Relaxed structures: Ru2IrCuAl2

In Ru2IrCuAl2, one Ru atom in 8 was replaced by Mo, In or Au. All runs used one cell of 24 atoms, in which the atoms and the lattice relaxed.

Ru2IrCuAl2 (P4/mmm), relaxed in r2SCAN (VASP):
{"group": "P4/mmm", "cell": {"a": 2.964, "c": 8.965}, "sites": [["Al", "2g", 0, 0, 0.3288], ["Cu", "1a", 0, 0, 0], ["Ir", "1d", 0.5, 0.5, 0.5], ["Ru", "2h", 0.5, 0.5, 0.1639]]}

Ru2IrCuAl2 (P4/mmm), relaxed in PBEsol (VASP):
{"group": "P4/mmm", "cell": {"a": 2.962, "c": 8.906}, "sites": [["Al", "2g", 0, 0, 0.3279], ["Cu", "1a", 0, 0, 0], ["Ir", "1d", 0.5, 0.5, 0.5], ["Ru", "2h", 0.5, 0.5, 0.162]]}

Mo substituting for Ru in Ru2IrCuAl2 (P4/mmm), 1 in 8, relaxed in r2SCAN (VASP):
{"group": "I4mm", "cell": {"a": 5.929, "c": 18.131}, "sites": [["Al", "8c", 0.2452, 0.2452, 0.086], ["Al", "8c", 0.2493, 0.2493, 0.4164], ["Cu", "8c", 0.2303, 0.2303, 0.7491], ["Ir", "2a", 0, 0, 0.001], ["Ir", "2a", 0, 0, 0.4985], ["Ir", "4b", 0, 0.5, 0.0007], ["Mo", "2a", 0, 0, 0.3158], ["Ru", "2a", 0, 0, 0.1796], ["Ru", "2a", 0, 0, 0.6577], ["Ru", "2a", 0, 0, 0.8399], ["Ru", "4b", 0, 0.5, 0.168], ["Ru", "4b", 0, 0.5, 0.332]]}

Mo substituting for Ru in Ru2IrCuAl2 (P4/mmm), 1 in 8, relaxed in PBEsol (VASP):
{"group": "I4mm", "cell": {"a": 5.918, "c": 18.041}, "sites": [["Al", "8c", 0.2453, 0.2453, 0.0863], ["Al", "8c", 0.249, 0.249, 0.4159], ["Cu", "8c", 0.2319, 0.2319, 0.7492], ["Ir", "2a", 0, 0, 0.0006], ["Ir", "2a", 0, 0, 0.4989], ["Ir", "4b", 0, 0.5, 0.0008], ["Mo", "2a", 0, 0, 0.3162], ["Ru", "2a", 0, 0, 0.1792], ["Ru", "2a", 0, 0, 0.6588], ["Ru", "2a", 0, 0, 0.8387], ["Ru", "4b", 0, 0.5, 0.1688], ["Ru", "4b", 0, 0.5, 0.3313]]}

In substituting for Ru in Ru2IrCuAl2 (P4/mmm), 1 in 8, relaxed in r2SCAN (VASP):
{"group": "I4mm", "cell": {"a": 5.946, "c": 18.241}, "sites": [["Al", "8c", 0.2429, 0.2429, 0.9184], ["Al", "8c", 0.25, 0.25, 0.086], ["Cu", "8c", 0.2345, 0.2345, 0.7476], ["In", "2a", 0, 0, 0.3206], ["Ir", "2a", 0, 0, 0.0035], ["Ir", "2a", 0, 0, 0.4971], ["Ir", "4b", 0, 0.5, 0.0006], ["Ru", "2a", 0, 0, 0.1671], ["Ru", "2a", 0, 0, 0.6608], ["Ru", "2a", 0, 0, 0.8383], ["Ru", "4b", 0, 0.5, 0.1672], ["Ru", "4b", 0, 0.5, 0.3345]]}

In substituting for Ru in Ru2IrCuAl2 (P4/mmm), 1 in 8, relaxed in PBEsol (VASP):
{"group": "I4mm", "cell": {"a": 5.936, "c": 18.142}, "sites": [["Al", "8c", 0.243, 0.243, 0.9178], ["Al", "8c", 0.2497, 0.2497, 0.5864], ["Cu", "8c", 0.2359, 0.2359, 0.7477], ["In", "2a", 0, 0, 0.3204], ["Ir", "2a", 0, 0, 0.0034], ["Ir", "2a", 0, 0, 0.4974], ["Ir", "4b", 0, 0.5, 0.0005], ["Ru", "2a", 0, 0, 0.1673], ["Ru", "2a", 0, 0, 0.6623], ["Ru", "2a", 0, 0, 0.8367], ["Ru", "4b", 0, 0.5, 0.1679], ["Ru", "4b", 0, 0.5, 0.334]]}

Au substituting for Ru in Ru2IrCuAl2 (P4/mmm), 1 in 8, relaxed in r2SCAN (VASP):
{"group": "I4mm", "cell": {"a": 5.951, "c": 17.987}, "sites": [["Al", "8c", 0.2446, 0.2446, 0.9158], ["Al", "8c", 0.2496, 0.2496, 0.5859], ["Au", "2a", 0, 0, 0.3319], ["Cu", "8c", 0.2432, 0.2432, 0.7486], ["Ir", "2a", 0, 0, 0.0024], ["Ir", "2a", 0, 0, 0.4983], ["Ir", "4b", 0, 0.5, 0.5], ["Ru", "2a", 0, 0, 0.1679], ["Ru", "2a", 0, 0, 0.6641], ["Ru", "2a", 0, 0, 0.8349], ["Ru", "4b", 0, 0.5, 0.168], ["Ru", "4b", 0, 0.5, 0.3317]]}

Au substituting for Ru in Ru2IrCuAl2 (P4/mmm), 1 in 8, relaxed in PBEsol (VASP):
{"group": "I4mm", "cell": {"a": 5.941, "c": 17.893}, "sites": [["Al", "8c", 0.2443, 0.2443, 0.9154], ["Al", "8c", 0.2489, 0.2489, 0.5863], ["Au", "2a", 0, 0, 0.3317], ["Cu", "8c", 0.2449, 0.2449, 0.7486], ["Ir", "2a", 0, 0, 0.0024], ["Ir", "2a", 0, 0, 0.4983], ["Ir", "4b", 0, 0.5, 0.4999], ["Ru", "2a", 0, 0, 0.1679], ["Ru", "2a", 0, 0, 0.6662], ["Ru", "2a", 0, 0, 0.8329], ["Ru", "4b", 0, 0.5, 0.1685], ["Ru", "4b", 0, 0.5, 0.3314]]}
